Relaxed structures: In2GaAlN4

Shear strain was applied to In2GaAlN4 between [100] and [001]. The strain is the decrease of the right angle between them, in hundredths of a radian. Only the atoms relaxed in the strained cells.

In2GaAlN4 (I-4), +1.5% shear strain between [100] and [001], relaxed in PBEsol (VASP):
8
Lattice="-2.3312 4.6221 -2.366 2.4008 4.6576 2.366 2.3312 -4.6221 -2.366" pbc="T T T"
Al 0.018 2.32 -2.369
N -1.134 3.448 -1.374
N 0.995 1.19 -1.201
N 1.424 5.834 -1.153
N 3.515 -1.157 -0.98
Ga 0 0 -0.005
In 2.383 2.338 -0.008
In 0.035 4.64 -0.009

In2GaAlN4 (I-4), +3% shear strain between [100] and [001], relaxed in PBEsol (VASP):
8
Lattice="-2.2964 4.6044 -2.366 2.4356 4.6754 2.366 2.2964 -4.6044 -2.366" pbc="T T T"
Al 0.036 2.32 -2.372
N -1.109 3.439 -1.367
N 1.005 1.197 -1.196
N 1.468 5.845 -1.148
N 3.506 -1.13 -0.973
In 2.4 2.355 -0.015
In 0.071 4.64 -0.018
Ga 2.435 4.676 2.357

In2GaAlN4 (I-4), +4.5% shear strain between [100] and [001], relaxed in PBEsol (VASP):
8
Lattice="-2.2616 4.5867 -2.366 2.4704 4.6931 2.366 2.2616 -4.5867 -2.366" pbc="T T T"
Al 0.054 2.32 -2.375
N -1.084 3.43 -1.361
N 1.014 1.203 -1.19
N 1.512 5.856 -1.142
N 3.496 -1.104 -0.967
In 2.417 2.373 -0.023
In 0.106 4.64 -0.026
Ga 2.469 4.693 2.352
